Crystal record: Nb4VCu5 (P4/mmm)

Nb4VCu5 was built from Nb4VRh5 (P4/mmm) by replacing Rh by Cu.

Method
We optimised the atoms and lattice with plane-wave r2SCAN in VASP, keeping the symmetry. For comparison we relaxed it with the machine-learned potential SevenNet-l3i5 and GAM (VASP).

Computing times, on virtual CPUs of a shared Intel Xeon server
Method | k-points | One run
r2SCAN (VASP) | 12×12×2 | 4 min on 8 CPUs
GAM (VASP) | 12×12×2 | 4.1 min on 2 CPUs
SevenNet-l3i5 | n/a | under 1 s on 1 CPU
One run is the wall time to compute the 10-atom cell from scratch, at fixed geometry with those k-points, plus any analysis of its bands, orbitals and charges, which differs between methods.

GAM is a nonseparable gradient functional of the Minnesota family, made for molecules, including those with transition metals. The density of states is a broadened average over interpolated bands, and can be 20% or more from the value at the Fermi level itself.

Structure
The crystal is tetragonal (P4/mmm). Its primitive cell in POSCAR format:
Nb4VCu5
1.0
-2.7222 0 0
0 -2.7222 0
0 0 19.33
V Nb Cu
1 4 5
Direct
0 0 0
0 0 0.1934
0 0 0.8066
0 0 0.3979
0 0 0.6021
0.5 0.5 0.5
0.5 0.5 0.0905
0.5 0.5 0.9095
0.5 0.5 0.2956
0.5 0.5 0.7044

Properties
Formation energy (eV/atom): r2SCAN gives 0.116, SevenNet-l3i5 gives 0.161, GAM gives 0.231
Volume per atom (Å³): r2SCAN gives 14.32, SevenNet-l3i5 gives 14.56, GAM gives 14.91
Bulk modulus (GPa): SevenNet-l3i5 gives 161
Density of states at E_F (states/eV per atom): r2SCAN gives 0.86, GAM gives 1.09

It has no band gap in r2SCAN, and the states at the Fermi level are mainly Nb d, V d and Cu d.

Stability
At 0 K, SevenNet-l3i5 finds no imaginary vibration at the zone centre. In r2SCAN it is unstable against its elements.